Relaxed structures: Mg2ZnO3

Biaxial strain was applied to Mg2ZnO3 in the (0001) plane. Positive strain is tensile. The atoms and the rest of the lattice relaxed, so that the only stress is the imposed one.

Mg2ZnO3 (P-6m2), relaxed in r2SCAN (VASP):
{"group": "P-6m2", "cell": {"a": 3.475, "c": 12.712}, "sites": [["Mg", "1d", "1/3", "2/3", 0.5], ["Mg", "1e", "2/3", "1/3", 0], ["Mg", "2h", "1/3", "2/3", 0.1659], ["O", "1c", "1/3", "2/3", 0], ["O", "1f", "2/3", "1/3", 0.5], ["O", "2h", "1/3", "2/3", 0.3324], ["O", "2i", "2/3", "1/3", 0.1636], ["Zn", "2i", "2/3", "1/3", 0.3319]]}

Mg2ZnO3 (P-6m2), relaxed in PBEsol (VASP):
{"group": "P-6m2", "cell": {"a": 3.482, "c": 12.739}, "sites": [["Mg", "1d", "1/3", "2/3", 0.5], ["Mg", "1e", "2/3", "1/3", 0], ["Mg", "2h", "1/3", "2/3", 0.1664], ["O", "1c", "1/3", "2/3", 0], ["O", "1f", "2/3", "1/3", 0.5], ["O", "2h", "1/3", "2/3", 0.3326], ["O", "2i", "2/3", "1/3", 0.164], ["Zn", "2i", "2/3", "1/3", 0.332]]}

Mg2ZnO3 (P-6m2), -1% biaxial strain in the (0001) plane, relaxed in r2SCAN (VASP):
{"group": "P-6m2", "cell": {"a": 3.441, "c": 12.819}, "sites": [["Mg", "1d", "1/3", "2/3", 0.5], ["Mg", "1e", "2/3", "1/3", 0], ["Mg", "2h", "1/3", "2/3", 0.1654], ["O", "1c", "1/3", "2/3", 0], ["O", "1f", "2/3", "1/3", 0.5], ["O", "2h", "1/3", "2/3", 0.3321], ["O", "2i", "2/3", "1/3", 0.1632], ["Zn", "2i", "2/3", "1/3", 0.3316]]}

Mg2ZnO3 (P-6m2), -1% biaxial strain in the (0001) plane, relaxed in PBEsol (VASP):
{"group": "P-6m2", "cell": {"a": 3.447, "c": 12.843}, "sites": [["Mg", "1d", "1/3", "2/3", 0.5], ["Mg", "1e", "2/3", "1/3", 0], ["Mg", "2h", "1/3", "2/3", 0.1661], ["O", "1c", "1/3", "2/3", 0], ["O", "1f", "2/3", "1/3", 0.5], ["O", "2h", "1/3", "2/3", 0.3324], ["O", "2i", "2/3", "1/3", 0.1637], ["Zn", "2i", "2/3", "1/3", 0.3318]]}

Mg2ZnO3 (P-6m2), +1% biaxial strain in the (0001) plane, relaxed in r2SCAN (VASP):
{"group": "P-6m2", "cell": {"a": 3.51, "c": 12.614}, "sites": [["Mg", "1d", "1/3", "2/3", 0.5], ["Mg", "1e", "2/3", "1/3", 0], ["Mg", "2h", "1/3", "2/3", 0.1663], ["O", "1c", "1/3", "2/3", 0], ["O", "1f", "2/3", "1/3", 0.5], ["O", "2h", "1/3", "2/3", 0.3327], ["O", "2i", "2/3", "1/3", 0.164], ["Zn", "2i", "2/3", "1/3", 0.3321]]}

Mg2ZnO3 (P-6m2), +1% biaxial strain in the (0001) plane, relaxed in PBEsol (VASP):
{"group": "P-6m2", "cell": {"a": 3.517, "c": 12.64}, "sites": [["Mg", "1d", "1/3", "2/3", 0.5], ["Mg", "1e", "2/3", "1/3", 0], ["Mg", "2h", "1/3", "2/3", 0.1667], ["O", "1c", "1/3", "2/3", 0], ["O", "1f", "2/3", "1/3", 0.5], ["O", "2h", "1/3", "2/3", 0.3327], ["O", "2i", "2/3", "1/3", 0.1643], ["Zn", "2i", "2/3", "1/3", 0.3321]]}

Mg2ZnO3 (P-6m2), +2% biaxial strain in the (0001) plane, relaxed in r2SCAN (VASP):
{"group": "P-6m2", "cell": {"a": 3.545, "c": 12.522}, "sites": [["Mg", "1d", "1/3", "2/3", 0.5], ["Mg", "1e", "2/3", "1/3", 0], ["Mg", "2h", "1/3", "2/3", 0.1666], ["O", "1c", "1/3", "2/3", 0], ["O", "1f", "2/3", "1/3", 0.5], ["O", "2h", "1/3", "2/3", 0.3328], ["O", "2i", "2/3", "1/3", 0.1643], ["Zn", "2i", "2/3", "1/3", 0.3322]]}

Mg2ZnO3 (P-6m2), +2% biaxial strain in the (0001) plane, relaxed in PBEsol (VASP):
{"group": "P-6m2", "cell": {"a": 3.551, "c": 12.548}, "sites": [["Mg", "1d", "1/3", "2/3", 0.5], ["Mg", "1e", "2/3", "1/3", 0], ["Mg", "2h", "1/3", "2/3", 0.167], ["O", "1c", "1/3", "2/3", 0], ["O", "1f", "2/3", "1/3", 0.5], ["O", "2h", "1/3", "2/3", 0.3329], ["O", "2i", "2/3", "1/3", 0.1646], ["Zn", "2i", "2/3", "1/3", 0.3323]]}

Mg2ZnO3 (P-6m2), +2% biaxial strain in the (0001) plane, other dimensions held, relaxed in r2SCAN (VASP):
{"group": "P-6m2", "cell": {"a": 3.545, "c": 12.712}, "sites": [["Mg", "1d", "1/3", "2/3", 0.5], ["Mg", "1e", "2/3", "1/3", 0], ["Mg", "2h", "1/3", "2/3", 0.1665], ["O", "1c", "1/3", "2/3", 0], ["O", "1f", "2/3", "1/3", 0.5], ["O", "2h", "1/3", "2/3", 0.3327], ["O", "2i", "2/3", "1/3", 0.1642], ["Zn", "2i", "2/3", "1/3", 0.3323]]}

Mg2ZnO3 (P-6m2), +2% biaxial strain in the (0001) plane, other dimensions held, relaxed in PBEsol (VASP):
{"group": "P-6m2", "cell": {"a": 3.551, "c": 12.739}, "sites": [["Mg", "1d", "1/3", "2/3", 0.5], ["Mg", "1e", "2/3", "1/3", 0], ["Mg", "2h", "1/3", "2/3", 0.1669], ["O", "1c", "1/3", "2/3", 0], ["O", "1f", "2/3", "1/3", 0.5], ["O", "2h", "1/3", "2/3", 0.3328], ["O", "2i", "2/3", "1/3", 0.1645], ["Zn", "2i", "2/3", "1/3", 0.3322]]}
